Trigonal InGaWO6 from first principles

The starting structure is a calculated one from the Alexandria database (agm005079172).

The geometry is from HSE06 (VASP, 520 eV cutoff) under symmetry constraints. Single-point runs followed with SCAN (VASP). Values from r2SCAN (VASP) and the machine-learned potential PET-MAD-S 1.6 follow a separate relaxation.

Computing times, on virtual CPUs of a shared Intel Xeon server
Method | k-points | One run
HSE06 (VASP) | 3×3×2 | 13 min on 16 CPUs
r2SCAN (VASP) | 5×5×3 | 6.2 min on 1 CPU
SCAN (VASP) | 5×5×3 | 4.8 min on 2 CPUs
SCAN+rVV10 (VASP) | 5×5×3 | 3.6 min on 2 CPUs
B3PW91 (VASP) | 3×3×1 | 2.2 min on 8 CPUs
HSE06+BSE (VASP) | 6×6×3 | 19 min on 16 CPUs
PET-MAD-S 1.6 | n/a | under 1 s on 1 CPU
One run is the wall time to compute the 18-atom cell from scratch, at fixed geometry with those k-points, plus any analysis of its bands, orbitals and charges, which differs between methods. Semilocal runs correct the energies, forces and stresses of HSE06 (VASP) for a coarse k-mesh, and a single run's time leaves them out. The time of a method with +BSE in its name includes its semilocal bands and screening, but not the run whose gap it borrows.

Spin-orbit coupling is left out of the properties listed below, though the crystal holds W. The HSE06 k-mesh is coarse, which can put its gap about 0.05 eV off.

{"space_group": "P-31c (No. 163)", "abc_angstrom": [5.064, 5.064, 9.246], "angles": [90, 90, 120], "sites": [["O", "12i", 0.3594, 0.0096, 0.1361], ["Ga", "2c", 0.3333, 0.6667, 0.25], ["In", "2b", 0, 0, 0], ["W", "2d", 0.6667, 0.3333, 0.25]]}

In has 6 O at 2.19 Å; Ga has 6 O at 1.98 Å; W has 6 O at 1.91 Å.

Property | Method and value
Band gap (eV) | HSE06 gives 4.12, r2SCAN gives 3.05, SCAN gives 3.01
Formation energy (eV/atom) | HSE06 gives −1.910, r2SCAN gives −2.099
Volume per atom (Å³) | HSE06 gives 11.41, r2SCAN gives 11.45, PET-MAD-S 1.6 gives 11.37
Bulk modulus (GPa) | PET-MAD-S 1.6 gives 177
Harmonic-mean electron mass (m_e) | r2SCAN gives 1.426

In HSE06 the gap is indirect. Excitons were added by the Bethe-Salpeter equation (HSE06+BSE, in VASP), on PBEsol bands moved rigidly to the gap of HSE06. In tests, such excitons' binding energies lay up to 35% above those of published calculations. The ions are held still. In a polar crystal their screening weakens the real binding, at times severalfold if it is well under 1 eV. The equation's k-mesh and limited bands can put its refractive index 5% off, or 10% near the absorption edge. HSE06's gap is often 1 to 3 eV too narrow in a wide-gap crystal, and about 1 eV in a thin film, which puts the excitons too low by as much, and an index up to 15% too high. In HSE06+BSE, the lowest direct exciton's binding energy is 0.65 eV, the lowest bright exciton's energy is 3.75 eV and the mean refractive index at 589 nm is 2.38. The binding energy counts from the smallest direct gap, and that exciton is dark or weak.

At 0 K, PET-MAD-S 1.6 finds no imaginary vibration in a supercell of 72 atoms.